Relaxed structures: TiNbAlC

In TiNbAlC, one Ti atom in 8 was replaced by Hf, Ta or W. All runs used one cell of 32 atoms, in which the atoms and the lattice relaxed.

TiNbAlC (P-3m1), relaxed in r2SCAN (VASP):
{"group": "P-3m1", "cell": {"a": 3.079, "c": 13.859}, "sites": [["Al", "2d", "1/3", "2/3", 0.7539], ["C", "1a", 0, 0, 0], ["C", "1b", 0, 0, 0.5], ["Nb", "2d", "1/3", "2/3", 0.4092], ["Ti", "2d", "1/3", "2/3", 0.0827]]}

Hf substituting for Ti in TiNbAlC (P-3m1), 1 in 8, relaxed in r2SCAN (VASP):
{"group": "P3m1", "cell": {"a": 6.184, "c": 13.898}, "sites": [["Al", "1a", 0, 0, 0.2466], ["Al", "1b", "1/3", "2/3", 0.7539], ["Al", "3d", 0.3451, 0.1726, 0.7508], ["Al", "3d", 0.5004, 0.0009, 0.2469], ["C", "1c", "2/3", "1/3", 0.0013], ["C", "1c", "2/3", "1/3", 0.4991], ["C", "3d", 0.1663, 0.3327, 0.4994], ["C", "3d", 0.1688, 0.3376, 0.0027], ["Hf", "1a", 0, 0, 0.9115], ["Nb", "1a", 0, 0, 0.5909], ["Nb", "1b", "1/3", "2/3", 0.409], ["Nb", "3d", 0.0004, 0.5002, 0.589], ["Nb", "3d", 0.333, 0.1665, 0.4093], ["Ti", "1b", "1/3", "2/3", 0.0848], ["Ti", "3d", 0.3343, 0.1672, 0.084], ["Ti", "3d", 0.5001, 0.0001, 0.9189]]}

Hf substituting for Ti in TiNbAlC (P-3m1), 1 in 8, relaxed in PBEsol (VASP):
{"group": "P3m1", "cell": {"a": 6.152, "c": 13.818}, "sites": [["Al", "1a", 0, 0, 0.2462], ["Al", "1b", "1/3", "2/3", 0.7543], ["Al", "3d", 0.3446, 0.1723, 0.7509], ["Al", "3d", 0.5005, 0.0009, 0.2466], ["C", "1c", "2/3", "1/3", 0.0013], ["C", "1c", "2/3", "1/3", 0.4991], ["C", "3d", 0.1663, 0.3327, 0.4993], ["C", "3d", 0.169, 0.338, 0.0029], ["Hf", "1a", 0, 0, 0.9119], ["Nb", "1a", 0, 0, 0.5901], ["Nb", "1b", "1/3", "2/3", 0.4095], ["Nb", "3d", 0.0004, 0.5002, 0.5883], ["Nb", "3d", 0.333, 0.1665, 0.4098], ["Ti", "1b", "1/3", "2/3", 0.0847], ["Ti", "3d", 0, 0.5, 0.9195], ["Ti", "3d", 0.3345, 0.1672, 0.0837]]}

Ta substituting for Ti in TiNbAlC (P-3m1), 1 in 8, relaxed in r2SCAN (VASP):
{"group": "P3m1", "cell": {"a": 6.167, "c": 13.834}, "sites": [["Al", "1a", 0, 0, 0.2466], ["Al", "1b", "1/3", "2/3", 0.7532], ["Al", "3d", 0.0003, 0.5001, 0.2467], ["Al", "3d", 0.3369, 0.1685, 0.7532], ["C", "1c", "2/3", "1/3", 0.0005], ["C", "1c", "2/3", "1/3", 0.4999], ["C", "3d", 0.1666, 0.3331, 0.5], ["C", "3d", 0.167, 0.3341, 0.0007], ["Nb", "1a", 0, 0, 0.591], ["Nb", "1b", "1/3", "2/3", 0.4094], ["Nb", "3d", 0, 0.5, 0.5908], ["Nb", "3d", 0.3333, 0.1666, 0.4092], ["Ta", "1a", 0, 0, 0.9151], ["Ti", "1b", "1/3", "2/3", 0.0824], ["Ti", "3d", 0.3346, 0.1673, 0.0835], ["Ti", "3d", 0.5003, 0.0006, 0.9166]]}

Ta substituting for Ti in TiNbAlC (P-3m1), 1 in 8, relaxed in PBEsol (VASP):
{"group": "P3m1", "cell": {"a": 6.134, "c": 13.753}, "sites": [["Al", "1a", 0, 0, 0.2463], ["Al", "1b", "1/3", "2/3", 0.7536], ["Al", "3d", 0.3368, 0.1684, 0.7533], ["Al", "3d", 0.5, 0, 0.2464], ["C", "1c", "2/3", "1/3", 0.0004], ["C", "1c", "2/3", "1/3", 0.4999], ["C", "3d", 0.1666, 0.3332, 0.5], ["C", "3d", 0.1673, 0.3347, 0.0009], ["Nb", "1a", 0, 0, 0.5906], ["Nb", "1b", "1/3", "2/3", 0.4097], ["Nb", "3d", 0.0001, 0.5, 0.5903], ["Nb", "3d", 0.3333, 0.1666, 0.4096], ["Ta", "1a", 0, 0, 0.9154], ["Ti", "1b", "1/3", "2/3", 0.0823], ["Ti", "3d", 0.3347, 0.1673, 0.083], ["Ti", "3d", 0.5003, 0.0005, 0.9171]]}

W substituting for Ti in TiNbAlC (P-3m1), 1 in 8, relaxed in r2SCAN (VASP):
{"group": "P3m1", "cell": {"a": 6.151, "c": 13.791}, "sites": [["Al", "1a", 0, 0, 0.2462], ["Al", "1b", "1/3", "2/3", 0.7531], ["Al", "3d", 0.0009, 0.5005, 0.2461], ["Al", "3d", 0.3298, 0.1649, 0.7555], ["C", "1c", "2/3", "1/3", 0], ["C", "1c", "2/3", "1/3", 0.5005], ["C", "3d", 0.1662, 0.3324, 0.9993], ["C", "3d", 0.1668, 0.3337, 0.5005], ["Nb", "1a", 0, 0, 0.5906], ["Nb", "1b", "1/3", "2/3", 0.4096], ["Nb", "3d", 0.3335, 0.1668, 0.4092], ["Nb", "3d", 0.5001, 0.0003, 0.5922], ["Ti", "1b", "1/3", "2/3", 0.081], ["Ti", "3d", 0.3338, 0.1669, 0.083], ["Ti", "3d", 0.5005, 0.001, 0.9149], ["W", "1a", 0, 0, 0.9171]]}

W substituting for Ti in TiNbAlC (P-3m1), 1 in 8, relaxed in PBEsol (VASP):
{"group": "P3m1", "cell": {"a": 6.12, "c": 13.704}, "sites": [["Al", "1a", 0, 0, 0.246], ["Al", "1b", "1/3", "2/3", 0.7534], ["Al", "3d", 0.0005, 0.5003, 0.2459], ["Al", "3d", 0.3304, 0.1652, 0.7554], ["C", "1c", "2/3", "1/3", 0.5005], ["C", "1c", "2/3", "1/3", 0], ["C", "3d", 0.1665, 0.333, 0.9994], ["C", "3d", 0.1668, 0.3337, 0.5004], ["Nb", "1a", 0, 0, 0.5904], ["Nb", "1b", "1/3", "2/3", 0.4099], ["Nb", "3d", 0.3335, 0.1667, 0.4096], ["Nb", "3d", 0.5001, 0.0002, 0.5918], ["Ti", "1b", "1/3", "2/3", 0.0807], ["Ti", "3d", 0.3339, 0.167, 0.0825], ["Ti", "3d", 0.5006, 0.0011, 0.9155], ["W", "1a", 0, 0, 0.9175]]}
